Crystal record: AlIn5P6 (P-31m)

This crystal was derived from AlP (P63/mmc) by replacing 83.3% of the Al by In in an ordered pattern.

r2SCAN: meta-GGA DFT (our DFT code), gave the structure
HSE06: hybrid DFT (our DFT code), relaxed for itself
PBEsol: plane-wave DFT (our DFT code), relaxed for itself
PET-OMat-S: machine-learned potential, relaxed for itself

Computing times, on virtual CPUs of a shared AMD EPYC server
Method | k-points | One run
r2SCAN (our DFT code) | 5×6×6 | 47 s on 1 CPU
PBEsol (our DFT code) | 5×6×6 | 25 s on 1 CPU
SCAN (GPAW) | 5×6×6 | not given
HSE06 (our DFT code) | 5×6×6 | 52 s on 6 CPUs
PET-OMat-S | n/a | under 1 s on 1 CPU
One run is the wall time to compute the 12-atom cell from scratch, at fixed geometry with those k-points, plus any analysis of its bands, orbitals and charges, which differs between methods.

A machine-learned potential finds that this structure, once disturbed, distorts and gains at least 164 meV per atom. The formation energy's elemental references include orthorhombic P. HSE06 tends to make a metal's bands too wide and its moments too large, so a GGA is often nearer to measurement. The density of states is a broadened average over interpolated bands, and can be 20% or more from the value at the Fermi level itself.

Trigonal, P-31m (No. 162), with a = 6.595 Å, c = 6.457 Å
In 2c (1/3, 2/3, 0), 1a (0, 0, 0), 2d (1/3, 2/3, 1/2)
Al 1b (0, 0, 1/2)
P 6k (0, 0.3204, 0.260)

Property | r2SCAN | HSE06 | PBEsol | PET-OMat-S
Formation energy (eV/atom) | −0.068 | −0.005 | −0.012 | 0.030
Volume per atom (Å³) | 20.27 | 20.08 | 19.90 | 20.80
Bulk modulus (GPa) | n/a | 90 | 86 | 71
Density of states within 0.4 eV of E_F (states/eV per atom) | 0.32 | 0.27 | 0.36 | n/a
Shear modulus (GPa) | n/a | 24 | 30 | 13
Debye temperature from elasticity (K) | n/a | 262 | 288 | 196

It has no band gap in r2SCAN, and the states at the Fermi level are mainly P p. It has none in HSE06 either. The tight-binding model GFN1-xTB has no result, as it failed a test of convergence.

At 0 K, r2SCAN finds no imaginary vibration at the zone centre.